Computed properties of Hf3CN2 (C2/c)

This crystal was modelled from Zr3CN2 (C2/c; itself made from ZrN by substitution) by replacing Zr by Hf.

How was it computed?
We optimised the atoms and lattice with plane-wave r2SCAN in our DFT code, keeping the symmetry. For comparison we relaxed it with PBE (our DFT code) and the machine-learned potential PET-OMAD-S.

Computing times, on virtual CPUs of a shared Intel Xeon (Granite Rapids) server
Method | k-points | One run
r2SCAN (our DFT code) | 7×7×6 | 3.9 min on 2 CPUs
r2SCAN (VASP) | 7×7×6 | not given
PBE (our DFT code) | 7×7×6 | 3.3 min on 1 CPU
rSCAN (VASP) | 7×7×6 | not given
PET-OMAD-S | n/a | under 1 s on 1 CPU
One run is the wall time to compute the 12-atom cell from scratch, at fixed geometry with those k-points, plus any analysis of its bands, orbitals and charges, which differs between methods.

The density of states is a broadened average over interpolated bands, and can be 20% or more from the value at the Fermi level itself. The formation energy's elemental references include diamond-cubic C.

What does the calculation predict?
Formation energy (eV/atom): r2SCAN gives −1.703, PBE gives −1.495, PET-OMAD-S gives −1.698
Volume per atom (Å³): r2SCAN gives 11.90, PBE gives 12.05, PET-OMAD-S gives 11.66
Bulk modulus (GPa): PET-OMAD-S gives 251
Density of states within 0.4 eV of E_F (states/eV per atom): r2SCAN gives 0.23, PBE gives 0.25

It has no band gap in r2SCAN, and the states at the Fermi level are mainly Hf d.

What is known of its stability?
At 0 K, PET-OMAD-S finds no imaginary vibration at the zone centre.

Where are the atoms?
The crystal is monoclinic (C2/c). Its primitive cell in POSCAR format:
Hf3CN2
1.0
2.7976 -4.8394 -0.0027
2.7976 4.8394 -0.0027
-1.8701 0 5.275
C N Hf
2 4 6
Direct
0.5831 0.4169 0.75
0.4169 0.5831 0.25
0.9167 0.0833 0.75
0.7494 0.2506 0.25
0.2506 0.7494 0.75
0.0833 0.9167 0.25
0.5 0 0.5
0.1731 0.3359 0.4968
0.3359 0.1731 0.9968
0.8269 0.6641 0.5032
0 0.5 0
0.6641 0.8269 0.0032